Relaxed structures from a DFT study of Bi on Ga's site in Ga2O3 (C2/m)

They can include metastable forms and reference structures, such as a clean host or a free molecule. Learned potentials proposed many of the starting structures, and made any amorphous part.

A periodic cell (BiGa31O48, charge +2), relaxed in r2SCAN:
80
Lattice="7.5168 1.5199 -5.6385 -6.1282 7.5993 -0.0024 4.7396 7.5993 5.6432" pbc="T T T"
O 3.427 6.082 -5.317
Ga 5.221 3.064 -4.611
Ga 5.309 6.091 -4.615
O 7.184 3.212 -4.268
O 1.071 7.464 -4.267
Ga 2.173 5.961 -3.957
Bi 2.146 9.142 -3.944
O 4.862 7.643 -3.468
O 5.063 1.53 -3.442
O 4.921 4.582 -3.443
O 2.6 3.056 -2.251
O 2.578 6.096 -2.184
O 8.718 7.609 -2.183
O 2.57 12.164 -2.187
O 2.682 9.129 -2.017
Ga 5.423 4.567 -1.67
Ga -0.66 6.074 -1.668
Ga 5.387 7.602 -1.68
Ga 5.384 10.637 -1.679
Ga -0.686 9.128 -1.643
O 0.316 4.545 -1.374
O 6.412 6.096 -1.396
O 0.337 7.612 -1.401
O 6.398 9.12 -1.417
O 0.332 10.648 -1.416
O 6.412 12.143 -1.411
Ga 2.235 1.551 -1.156
Ga 2.221 4.548 -1.056
Ga 8.321 6.099 -1.038
Ga 8.307 9.119 -1.046
Ga 2.189 7.535 -0.913
Ga 2.187 10.723 -0.917
O 4.094 4.546 -0.353
O -2.018 6.085 -0.376
O -2.032 9.117 -0.37
O 4.085 7.59 -0.332
O 10.233 9.121 -0.322
O 4.086 10.658 -0.328
O 4.082 13.687 -0.337
O -4.007 7.593 0.205
O 2.034 3.026 0.33
O 8.132 7.614 0.345
O 8.128 10.624 0.342
O 2.032 6.047 0.376
O 2.03 9.133 0.376
O 2.021 12.196 0.379
Ga -2.105 7.597 1.003
Ga -2.22 10.631 1.043
Ga 3.841 15.189 1.032
Ga 3.918 6.056 1.066
Ga 3.915 9.119 1.068
Ga 3.921 12.171 1.076
O -0.313 4.628 1.391
O 5.807 6.061 1.391
O -0.256 7.624 1.361
O 5.806 9.096 1.379
O -0.317 10.618 1.354
O 5.828 12.139 1.367
Ga 6.796 7.58 1.637
Ga 6.79 10.607 1.638
Ga 0.769 3.193 1.681
Ga 0.722 6.116 1.699
Ga 0.719 9.143 1.702
Ga 0.663 12.142 1.653
O 3.53 4.535 2.214
O 3.533 7.586 2.205
O -2.666 9.071 2.174
O 3.567 10.64 2.219
O 3.566 13.693 2.216
O 1.193 12.113 3.404
O 1.209 15.192 3.391
O 1.201 9.11 3.456
Ga 4.019 7.59 3.965
Ga 4.041 10.626 3.992
Ga -2.102 12.155 3.987
O 5.048 9.098 4.291
O -1.083 13.678 4.279
Ga 0.852 13.629 4.484
Ga 0.8 10.624 4.584
O 2.698 10.637 5.296

A periodic cell (BiGa31O48), relaxed in r2SCAN:
80
Lattice="7.5168 1.5199 -5.6385 -6.1282 7.5993 -0.0024 4.7396 7.5993 5.6432" pbc="T T T"
O 3.422 6.102 -5.305
Ga 5.231 3.1 -4.595
Ga 5.309 6.103 -4.612
O 7.072 3.333 -4.328
O 0.971 7.358 -4.309
Ga 2.14 5.997 -3.957
Bi 2.094 9.15 -3.944
O 4.91 7.639 -3.466
O 5.029 1.531 -3.448
O 4.841 4.62 -3.424
O 2.606 3.042 -2.221
O 2.586 6.1 -2.176
O 8.706 7.621 -2.2
O 2.585 12.155 -2.207
O 2.784 9.126 -1.909
Ga 5.432 4.568 -1.683
Ga -0.637 6.075 -1.69
Ga 5.378 7.608 -1.679
Ga -0.666 9.134 -1.665
Ga 5.38 10.639 -1.668
O 0.337 4.546 -1.371
O 6.421 6.097 -1.405
O 0.35 7.616 -1.408
O 6.398 9.122 -1.393
O 0.346 10.655 -1.424
O 6.403 12.155 -1.381
Ga 2.267 1.514 -1.127
Ga 8.33 6.082 -1.072
Ga 2.24 4.557 -1.046
Ga 8.315 9.123 -1.04
Ga 2.234 7.588 -0.934
Ga 2.23 10.671 -0.944
O 4.112 4.557 -0.351
O -1.967 6.053 -0.389
O -1.979 9.171 -0.375
O 4.058 13.664 -0.369
O 4.132 7.559 -0.281
O 10.219 9.129 -0.337
O 4.126 10.688 -0.279
O -3.906 7.602 0.126
O 2.05 3.048 0.348
O 8.147 7.606 0.326
O 2.044 6.077 0.375
O 8.134 10.632 0.36
O 2.028 12.169 0.357
O 2.033 9.131 0.456
Ga -2.146 7.605 0.98
Ga -2.206 10.645 1.043
Ga 3.86 15.166 1.039
Ga 3.934 6.072 1.074
Ga 3.913 9.127 1.091
Ga 3.936 12.165 1.076
O -0.308 4.647 1.391
O 5.829 6.062 1.375
O -0.28 7.634 1.359
O 5.813 9.105 1.38
O -0.304 10.649 1.37
O 5.837 12.123 1.409
Ga 6.805 7.586 1.611
Ga 0.725 3.163 1.662
Ga 0.713 6.133 1.678
Ga 0.69 9.15 1.719
Ga 6.808 10.607 1.67
Ga 0.7 12.157 1.655
O 3.561 4.559 2.222
O 3.552 7.593 2.231
O -2.587 9.104 2.178
O 3.566 10.646 2.248
O 3.493 13.652 2.221
O 1.25 15.208 3.33
O 1.165 12.148 3.419
O 1.163 9.128 3.474
Ga 4.033 7.603 3.992
Ga 4.046 10.633 4.02
Ga -2.087 12.179 4.002
O 5.066 9.11 4.274
O -1.065 13.697 4.263
Ga 0.884 13.692 4.506
Ga 0.787 10.66 4.599
O 2.661 10.679 5.27

A periodic cell (BiGa31O48, charge +1, atomic moments summing to 0.9 μB), relaxed in r2SCAN:
80
Lattice="7.5168 1.5199 -5.6385 -6.1282 7.5993 -0.0024 4.7396 7.5993 5.6432" pbc="T T T"
O 3.423 6.085 -5.314
Ga 5.223 3.073 -4.61
Ga 5.306 6.093 -4.617
O 7.121 3.273 -4.324
O 1.006 7.381 -4.319
Ga 2.154 5.966 -3.962
Bi 2.091 9.128 -3.946
O 5.048 1.52 -3.453
O 4.893 7.631 -3.468
O 4.883 4.592 -3.439
O 2.601 3.044 -2.239
O 2.58 6.089 -2.187
O 8.706 7.606 -2.195
O 2.569 12.149 -2.2
O 2.747 9.121 -1.956
Ga 5.423 4.56 -1.678
Ga -0.654 6.07 -1.684
Ga 5.382 7.597 -1.681
Ga -0.684 9.121 -1.659
Ga 5.382 10.634 -1.673
O 0.322 4.542 -1.378
O 6.413 6.088 -1.4
O 0.346 7.608 -1.421
O 6.396 9.115 -1.408
O 0.333 10.641 -1.429
O 6.408 12.145 -1.395
Ga 2.24 1.531 -1.136
Ga 2.226 4.546 -1.053
Ga 8.32 6.082 -1.057
Ga 8.306 9.114 -1.047
Ga 2.21 7.55 -0.929
Ga 2.2 10.69 -0.935
O 4.1 4.544 -0.355
O -1.998 6.069 -0.386
O -2.012 9.134 -0.376
O 4.064 13.664 -0.359
O 4.105 7.569 -0.31
O 10.219 9.117 -0.334
O 4.099 10.662 -0.309
O -3.966 7.594 0.169
O 2.04 3.032 0.335
O 8.133 7.602 0.334
O 8.127 10.621 0.347
O 2.036 6.053 0.371
O 2.028 9.122 0.407
O 2.018 12.176 0.365
Ga -2.139 7.598 0.994
Ga -2.214 10.632 1.042
Ga 3.841 15.166 1.028
Ga 3.923 6.056 1.067
Ga 3.912 9.114 1.078
Ga 3.921 12.159 1.07
O -0.272 7.621 1.349
O -0.313 4.628 1.385
O 5.814 6.056 1.382
O 5.807 9.093 1.375
O -0.31 10.627 1.355
O 5.825 12.12 1.383
Ga 6.799 7.576 1.628
Ga 0.746 3.17 1.667
Ga 0.714 6.117 1.684
Ga 0.701 9.137 1.704
Ga 6.796 10.599 1.652
Ga 0.678 12.144 1.654
O 3.542 4.54 2.215
O 3.537 7.582 2.214
O -2.617 9.088 2.176
O 3.559 10.635 2.227
O 3.522 13.664 2.214
O 1.177 12.125 3.411
O 1.226 15.197 3.366
O 1.179 9.112 3.46
Ga 4.021 7.592 3.976
Ga 4.039 10.626 3.998
Ga -2.097 12.16 3.991
O 5.051 9.101 4.269
O -1.078 13.682 4.261
Ga 0.862 13.656 4.498
Ga 0.794 10.635 4.589
O 2.679 10.651 5.281

A periodic cell (BiGa31O48, charge +2), relaxed in r2SCAN:
80
Lattice="7.5168 1.5199 -5.6385 -6.1282 7.5993 -0.0024 4.7396 7.5993 5.6432" pbc="T T T"
O 3.437 6.103 -5.294
Ga 5.28 3.008 -4.612
Ga 5.321 5.965 -4.607
O 7.186 3.05 -4.276
O 1.053 7.574 -4.258
Ga 8.215 4.548 -3.983
Ga 2.087 6.073 -3.995
Ga 1.973 9.111 -3.951
O 4.923 1.497 -3.449
O 4.924 4.517 -3.433
O 4.936 7.479 -3.358
O 2.584 3.053 -2.217
O 2.557 6.091 -2.219
O 8.72 7.579 -2.178
O 2.586 9.112 -2.227
O 2.584 12.146 -2.22
Ga 5.433 4.531 -1.671
Ga -0.652 6.061 -1.718
Ga -0.673 9.117 -1.713
Ga 5.468 7.559 -1.549
O 6.433 9.116 -1.484
Ga 5.466 10.672 -1.548
O 0.301 4.543 -1.372
O 6.443 6.039 -1.375
O 0.31 10.621 -1.386
O 6.435 12.199 -1.375
O 0.279 7.596 -1.336
Ga 2.15 1.568 -1.1
Ga 2.215 4.574 -1.068
Ga 2.212 7.6 -1.056
Ga 2.221 10.638 -1.059
Ga 8.342 6.053 -1.035
Ga 8.342 9.113 -1.046
O 4.105 4.575 -0.36
O -2.024 6.036 -0.377
O -2.032 9.165 -0.373
O 4.096 7.607 -0.335
O 10.211 9.11 -0.346
O 4.097 10.635 -0.331
O 4.082 13.663 -0.344
O 2.047 3.025 0.349
O 2.059 6.071 0.328
O 8.142 7.598 0.342
O 2.057 9.125 0.323
O 8.139 10.637 0.334
O 2.03 12.143 0.342
O -4.173 7.6 0.359
Ga 3.938 6.113 1.046
Ga -2.2 10.756 1.032
Ga 3.896 15.179 1.022
Bi -2.18 7.598 1.067
Ga 3.933 9.127 1.059
Ga 3.905 12.152 1.053
O -0.296 4.565 1.379
O 5.834 6.097 1.393
O -0.135 7.599 1.407
O 5.843 9.118 1.359
O -0.301 10.634 1.38
O 5.817 12.158 1.377
Ga 0.7 12.171 1.645
Ga 0.82 6.004 1.689
Ga 6.85 7.607 1.685
Ga 0.818 9.196 1.683
Ga 6.826 10.648 1.66
O 3.532 4.606 2.207
O 3.526 7.613 2.201
O 3.529 10.635 2.206
O 3.518 13.674 2.198
O -2.584 9.235 2.281
O 1.187 12.149 3.419
O 1.199 9.125 3.454
O 1.173 15.206 3.472
Ga 4.006 7.606 3.97
Ga 4.019 10.64 3.969
Ga -2.123 12.175 3.978
O 5.012 9.121 4.257
O -1.12 13.69 4.268
Ga 0.766 13.639 4.531
Ga 0.818 10.642 4.591
O 2.697 10.627 5.288

A periodic cell (BiGa31O48), relaxed in r2SCAN:
80
Lattice="7.5168 1.5199 -5.6385 -6.1282 7.5993 -0.0024 4.7396 7.5993 5.6432" pbc="T T T"
O 3.418 6.058 -5.295
Ga 5.304 2.999 -4.612
Ga 5.329 5.981 -4.595
O 7.211 3.055 -4.273
O 1.072 7.569 -4.262
Ga 8.239 4.554 -3.973
Ga 2.101 6.067 -3.986
Ga 2.021 9.109 -3.997
O 4.951 1.495 -3.452
O 4.947 4.478 -3.435
O 4.799 7.254 -3.266
O 2.553 3.044 -2.228
O 2.498 6.075 -2.204
O 2.591 9.104 -2.244
O 2.536 12.164 -2.194
O 8.756 7.57 -2.149
Ga 5.463 4.533 -1.679
Ga -0.691 6.058 -1.683
Ga -0.704 9.131 -1.686
Ga 5.444 7.527 -1.581
Ga 5.449 10.716 -1.587
O 6.408 9.12 -1.542
O 0.297 4.542 -1.38
O 0.267 7.6 -1.357
O 0.333 10.618 -1.387
O 6.459 6.038 -1.309
O 6.46 12.209 -1.338
Ga 2.189 1.536 -1.062
Ga 2.211 4.556 -1.068
Ga 2.196 7.597 -1.057
Ga 8.339 9.119 -1.065
Ga 2.24 10.633 -1.07
Ga 8.35 6.057 -1.015
O 4.13 4.583 -0.372
O -2.046 5.917 -0.415
O -2.052 9.284 -0.42
O 4.1 7.613 -0.329
O 10.234 9.108 -0.349
O 4.115 10.65 -0.322
O 4.103 13.658 -0.344
O 2.022 3.067 0.329
O 2.096 6.048 0.311
O -4.252 7.599 0.258
O 8.162 7.607 0.342
O 2.096 9.155 0.3
O 8.147 10.613 0.334
O 2.046 12.149 0.363
Ga 3.957 6.115 1.022
Ga 3.949 9.128 1.043
Ga -2.196 10.736 1.024
Ga 3.922 15.181 1.03
Ga 3.918 12.155 1.064
Bi -2.147 7.598 1.218
O 5.858 9.11 1.318
O -0.269 4.578 1.414
O 5.848 6.1 1.393
O 0.079 7.599 1.405
O -0.275 10.624 1.393
O 5.823 12.151 1.38
Ga 0.885 6.008 1.703
Ga 6.867 7.606 1.681
Ga 0.876 9.194 1.689
Ga 6.829 10.641 1.654
Ga 0.703 12.167 1.655
O 3.551 4.638 2.191
O 3.541 7.619 2.197
O 3.54 10.629 2.21
O 3.544 13.676 2.198
O -2.723 9.465 2.366
O 1.177 12.153 3.42
O 1.216 15.203 3.441
O 1.235 9.151 3.478
Ga 4.034 7.598 3.968
Ga 4.029 10.637 3.979
Ga -2.105 12.168 3.961
O 5.034 9.121 4.209
O -1.099 13.677 4.236
Ga 0.834 10.66 4.609
Ga 0.806 13.663 4.577
O 2.718 10.607 5.305

A periodic cell (BiGa31O48, charge +1, atomic moments summing to 0.9 μB), relaxed in r2SCAN:
80
Lattice="7.5168 1.5199 -5.6385 -6.1282 7.5993 -0.0024 4.7396 7.5993 5.6432" pbc="T T T"
O 3.43 6.077 -5.294
Ga 5.297 3.005 -4.611
Ga 5.331 5.974 -4.607
O 7.204 3.052 -4.277
O 1.067 7.569 -4.265
Ga 8.231 4.552 -3.977
Ga 2.098 6.068 -3.989
Ga 2 9.108 -3.974
O 4.942 1.498 -3.45
O 4.943 4.5 -3.435
O 4.859 7.352 -3.303
O 2.574 3.047 -2.22
O 2.54 6.081 -2.212
O 8.741 7.575 -2.161
O 2.596 9.108 -2.236
O 2.568 12.153 -2.206
Ga 5.453 4.531 -1.676
Ga -0.674 6.061 -1.697
Ga -0.688 9.123 -1.696
Ga 5.462 7.54 -1.558
Ga 5.461 10.699 -1.561
O 6.423 9.119 -1.536
O 0.303 4.545 -1.374
O 0.281 7.598 -1.365
O 0.326 10.618 -1.387
O 6.453 12.207 -1.351
O 6.458 6.036 -1.335
Ga 2.179 1.55 -1.075
Ga 2.218 4.565 -1.067
Ga 2.207 7.597 -1.058
Ga 8.345 9.117 -1.053
Ga 2.235 10.633 -1.064
Ga 8.353 6.053 -1.023
O 4.123 4.58 -0.366
O -2.034 5.973 -0.393
O -2.038 9.227 -0.392
O 4.102 7.609 -0.329
O 10.226 9.11 -0.346
O 4.11 10.643 -0.324
O 4.098 13.661 -0.343
O 2.038 3.05 0.34
O 2.083 6.059 0.321
O -4.211 7.6 0.307
O 8.156 7.604 0.343
O 2.081 9.14 0.312
O 8.147 10.624 0.334
O 2.043 12.144 0.355
Ga 3.95 6.113 1.038
Ga -2.188 10.747 1.021
Ga 3.914 15.18 1.029
Ga 3.944 9.127 1.051
Ga 3.915 12.153 1.061
Bi -2.162 7.597 1.164
O 5.857 9.113 1.327
O -0.278 4.573 1.402
O 5.844 6.099 1.397
O -0.012 7.598 1.376
O -0.282 10.631 1.391
O 5.824 12.152 1.384
Ga 0.859 6.008 1.698
Ga 6.864 7.606 1.686
Ga 0.849 9.193 1.685
Ga 6.833 10.643 1.66
Ga 0.707 12.171 1.653
O 3.548 4.617 2.2
O 3.535 7.617 2.201
O 3.54 10.629 2.211
O 3.533 13.674 2.198
O -2.661 9.364 2.331
O 1.189 12.153 3.422
O 1.217 9.138 3.466
O 1.202 15.205 3.457
Ga 4.022 7.603 3.971
Ga 4.034 10.638 3.976
Ga -2.107 12.174 3.971
O 5.032 9.119 4.229
O -1.104 13.686 4.251
Ga 0.832 10.653 4.601
Ga 0.792 13.653 4.559
O 2.714 10.615 5.295

A periodic cell (BiGa63O96, charge +2), relaxed in r2SCAN:
160
Lattice="0 -12.1589 0 10.8679 0 5.6456 -2.7772 -6.0795 11.2817" pbc="T T T"
O -0.316 -10.615 1.367
O -0.29 -7.597 1.374
O -0.29 -4.558 1.374
O -0.316 -1.539 1.366
Ga 0.583 -12.156 1.712
Ga 0.703 -9.11 1.663
Ga 0.702 -6.077 1.665
Ga 0.703 -3.042 1.662
O 3.552 -7.576 2.221
O 3.552 -4.583 2.221
O 3.549 -10.527 2.284
O 3.549 -1.632 2.285
O 1.215 -12.159 3.428
O 1.196 -9.129 3.431
O 1.189 -6.08 3.435
O 1.195 -3.03 3.431
Ga 4.041 -7.582 3.993
Ga 4.042 -4.574 3.993
Ga 4.066 -10.607 4.098
Ga 4.066 -1.547 4.1
O 5.041 -12.157 4.175
O 5.052 -9.094 4.277
O 5.048 -6.078 4.276
O 5.051 -3.062 4.277
Ga 0.811 -13.679 4.598
Ga 6.955 -12.159 4.621
Ga 0.813 -10.639 4.597
Ga 6.956 -9.098 4.624
Ga 0.823 -7.602 4.586
Ga 6.96 -6.079 4.602
Ga 0.823 -4.558 4.586
Ga 6.955 -3.06 4.624
O 2.694 -13.673 5.316
O 8.826 -12.159 5.306
O 2.695 -10.642 5.316
O 8.826 -9.113 5.306
O 2.706 -7.602 5.29
O 8.837 -6.08 5.299
O 2.706 -4.553 5.29
O 8.826 -3.046 5.306
O 0.644 -12.158 5.99
O 6.752 -10.643 5.999
O 0.651 -9.122 5.987
O 6.776 -7.592 6.002
O 0.655 -6.079 5.991
O 6.776 -4.565 6.002
O 0.65 -3.036 5.987
O 6.752 -1.515 5.999
Ga 2.512 -12.158 6.719
Ga 8.639 -10.631 6.701
Ga 2.523 -9.117 6.694
Ga 8.665 -7.595 6.703
Ga 2.537 -6.077 6.663
Ga 8.666 -4.565 6.702
Ga 2.522 -3.039 6.694
Ga 8.638 -1.529 6.701
O -1.691 -13.676 7.015
O 4.436 -12.156 6.987
O -1.692 -10.637 7.014
O 4.432 -9.115 7.025
O -1.667 -7.592 7.043
O 4.432 -6.075 7.038
O -1.668 -4.563 7.042
O 4.432 -3.037 7.025
Ga -0.687 -15.186 7.285
Ga 5.429 -13.674 7.322
Ga -0.697 -12.156 7.294
Ga 5.429 -10.636 7.321
Ga -0.686 -9.127 7.283
Ga 5.441 -7.595 7.301
Ga -0.658 -6.077 7.31
Ga 5.442 -4.555 7.302
O 2.152 -7.59 7.837
O 2.152 -4.566 7.838
O 2.162 -13.684 7.86
O 8.307 -12.159 7.852
O 2.162 -10.633 7.86
O 8.287 -9.115 7.856
O 8.306 -6.08 7.858
O 8.288 -3.046 7.856
O -0.202 -15.183 9.065
O 5.92 -13.672 9.084
O -0.209 -12.159 9.067
O 5.92 -10.645 9.084
O -0.202 -9.136 9.064
O 5.896 -7.598 9.08
O -0.224 -6.08 9.114
O 5.897 -4.559 9.08
Ga 2.66 -13.674 9.621
Ga 8.762 -12.162 9.632
Ga 2.66 -10.646 9.621
Ga 8.788 -9.127 9.622
Ga 2.713 -7.611 9.563
Ga 8.801 -6.084 9.624
Ga 2.712 -4.548 9.564
Ga 8.788 -3.041 9.622
O 3.656 -15.189 9.925
O 9.783 -13.673 9.897
O 3.653 -12.159 9.909
O 9.783 -10.651 9.897
O 3.654 -9.129 9.925
O 9.787 -7.609 9.915
O 9.787 -4.557 9.915
O 3.634 -6.079 9.968
Ga -0.639 -16.671 10.172
Ga 5.58 -15.191 10.235
Ga -0.587 -13.663 10.22
Ga 5.561 -12.159 10.248
Ga -0.586 -10.655 10.22
Ga 5.579 -9.126 10.235
Ga -0.639 -7.649 10.171
Ga 5.581 -6.079 10.235
O 1.331 -16.676 10.896
O 7.459 -15.197 10.934
O 1.315 -13.67 10.926
O 7.439 -12.159 10.942
O 1.315 -10.649 10.926
O 7.458 -9.122 10.934
O 1.331 -7.642 10.896
O 7.463 -6.08 10.93
O -0.724 -15.22 11.633
O 5.385 -13.682 11.639
O -0.741 -12.159 11.629
O 5.384 -10.636 11.639
O -0.724 -9.098 11.632
O 5.414 -7.606 11.625
O 5.414 -4.553 11.626
O -0.822 -6.08 11.652
Ga 1.159 -15.09 12.314
Ga 7.269 -13.677 12.337
Ga 1.139 -12.159 12.329
Ga 7.269 -10.64 12.337
Ga 1.158 -9.229 12.314
Ga 7.306 -7.598 12.32
Ga 7.305 -4.561 12.321
Bi 1.174 -6.08 12.353
O 3.057 -15.206 12.673
O 3.045 -12.159 12.657
O 3.057 -9.112 12.673
O 3.214 -6.08 12.71
Ga 4.173 -16.645 12.984
Ga 4.059 -13.666 12.952
Ga 4.059 -10.652 12.951
Ga 4.174 -7.674 12.983
O 6.895 -15.208 13.483
O 6.908 -12.159 13.495
O 6.894 -9.11 13.483
O 6.897 -6.08 13.476
O 4.536 -13.678 14.722
O 4.535 -10.639 14.722
O 4.551 -16.707 14.758
O 4.55 -7.61 14.757
Ga 7.355 -15.191 15.258
Ga 7.386 -12.162 15.267
Ga 7.355 -9.133 15.257
Ga 7.351 -6.083 15.252
O 8.351 -16.719 15.547
O 8.382 -13.688 15.548
O 8.382 -10.635 15.548
O 8.351 -7.605 15.547

A periodic cell (BiGa63O96), relaxed in r2SCAN:
160
Lattice="0 -12.1589 0 10.8679 0 5.6456 -2.7772 -6.0795 11.2817" pbc="T T T"
O -0.311 -10.608 1.388
O -0.282 -7.592 1.388
O -0.284 -4.56 1.386
O -0.313 -1.545 1.387
Ga 0.622 -12.156 1.66
Ga 0.725 -9.109 1.674
Ga 0.72 -6.075 1.668
Ga 0.723 -3.043 1.671
O 3.578 -7.541 2.21
O 3.578 -4.614 2.21
O 3.421 -10.31 2.376
O 3.421 -1.844 2.377
O 1.208 -12.16 3.413
O 1.187 -6.078 3.442
O 1.137 -9.107 3.457
O 1.134 -3.049 3.456
Ga 4.053 -7.588 3.978
Ga 4.055 -4.571 3.978
O 5.02 -12.157 4.136
Ga 4.055 -10.57 4.073
Ga 4.055 -1.585 4.073
O 5.079 -9.078 4.331
O 5.059 -6.08 4.282
O 5.077 -3.079 4.335
Ga 0.826 -13.676 4.592
Ga 6.955 -12.158 4.597
Ga 0.831 -10.641 4.589
Ga 6.973 -9.094 4.633
Ga 0.822 -7.593 4.602
Ga 6.963 -6.079 4.608
Ga 0.823 -4.563 4.602
Ga 6.971 -3.065 4.634
O 2.702 -13.673 5.331
O 8.843 -12.157 5.305
O 2.703 -10.639 5.331
O 8.846 -9.106 5.314
O 2.716 -7.602 5.285
O 8.842 -6.079 5.304
O 2.718 -4.549 5.285
O 8.844 -3.051 5.313
O 0.65 -12.157 5.991
O 6.771 -10.65 6.003
O 0.653 -9.118 6.001
O 6.794 -7.589 6.013
O 0.663 -6.077 5.997
O 6.793 -4.568 6.014
O 0.651 -3.035 6.001
O 6.769 -1.505 6.005
Ga 2.523 -12.157 6.716
Ga 8.658 -10.633 6.697
Ga 2.529 -9.117 6.702
Ga 8.684 -7.596 6.706
Ga 2.549 -6.077 6.678
Ga 8.682 -4.564 6.705
Ga 2.529 -3.037 6.701
Ga 8.656 -1.523 6.697
O -1.688 -13.667 7.006
O 4.448 -12.153 6.986
O -1.687 -10.638 7.006
O 4.442 -9.118 7.035
O -1.664 -7.586 7.019
O 4.449 -6.074 7.021
O -1.664 -4.561 7.018
O 4.442 -3.031 7.038
Ga -0.69 -15.183 7.294
Ga 5.443 -13.669 7.316
Ga -0.688 -12.153 7.299
Ga 5.443 -10.636 7.315
Ga -0.689 -9.122 7.293
Ga 5.445 -7.595 7.302
Ga -0.655 -6.073 7.316
Ga 5.446 -4.552 7.303
O 2.182 -7.593 7.841
O 2.181 -4.561 7.841
O 2.17 -13.677 7.867
O 8.312 -12.158 7.854
O 2.17 -10.636 7.868
O 8.295 -9.116 7.857
O 8.313 -6.08 7.856
O 8.295 -3.042 7.856
O -0.238 -15.174 9.064
O 5.935 -13.667 9.079
O -0.215 -12.155 9.072
O 5.934 -10.645 9.078
O -0.237 -9.138 9.063
O 5.918 -7.59 9.072
O -0.183 -6.076 9.088
O 5.92 -4.564 9.074
Ga 2.667 -13.678 9.63
Ga 8.777 -12.16 9.627
Ga 2.665 -10.639 9.632
Ga 8.809 -9.127 9.617
Ga 2.666 -7.621 9.609
Ga 8.791 -6.08 9.622
Ga 2.667 -4.537 9.608
Ga 8.807 -3.035 9.616
O 3.676 -15.188 9.911
O 9.79 -13.667 9.909
O 3.665 -12.158 9.9
O 9.794 -10.652 9.909
O 3.675 -9.128 9.911
O 9.783 -7.597 9.922
O 3.625 -6.078 9.936
O 9.783 -4.563 9.922
Ga -0.6 -16.693 10.213
Ga 5.588 -15.192 10.226
Ga -0.587 -13.667 10.23
Ga 5.566 -12.157 10.246
Ga -0.589 -10.643 10.231
Ga 5.588 -9.121 10.226
Ga -0.601 -7.62 10.212
Ga 5.558 -6.078 10.238
O 1.298 -16.551 10.864
O 7.477 -15.18 10.922
O 1.326 -13.651 10.929
O 7.449 -12.156 10.932
O 1.325 -10.662 10.932
O 7.478 -9.132 10.923
O 1.297 -7.761 10.864
O 7.46 -6.078 10.925
O -0.755 -15.167 11.621
O 5.397 -13.675 11.635
O -0.743 -12.155 11.625
O 5.397 -10.638 11.635
O -0.754 -9.145 11.623
O 5.454 -7.635 11.602
O -0.901 -6.077 11.553
O 5.454 -4.52 11.602
Ga 1.16 -15.107 12.321
Ga 7.277 -13.674 12.325
Ga 1.166 -12.157 12.311
Ga 7.278 -10.637 12.325
Ga 1.16 -9.205 12.323
Ga 7.315 -7.594 12.312
Ga 7.315 -4.557 12.311
Bi 1.211 -6.079 12.517
O 3.09 -15.212 12.69
O 3.082 -12.156 12.655
O 3.091 -9.1 12.692
O 3.418 -6.078 12.706
Ga 4.229 -16.648 12.992
Ga 4.076 -13.672 12.958
Ga 4.076 -10.639 12.957
Ga 4.232 -7.666 12.993
O 6.904 -15.201 13.476
O 6.907 -12.156 13.482
O 6.903 -9.111 13.475
O 6.903 -6.076 13.474
O 4.562 -13.671 14.729
O 4.559 -10.645 14.73
O 4.59 -16.686 14.781
O 4.59 -7.63 14.784
Ga 7.37 -15.191 15.254
Ga 7.373 -12.159 15.257
Ga 7.368 -9.127 15.253
Ga 7.378 -6.08 15.252
O 8.366 -16.709 15.518
O 8.373 -13.674 15.539
O 8.372 -10.642 15.538
O 8.366 -7.609 15.518
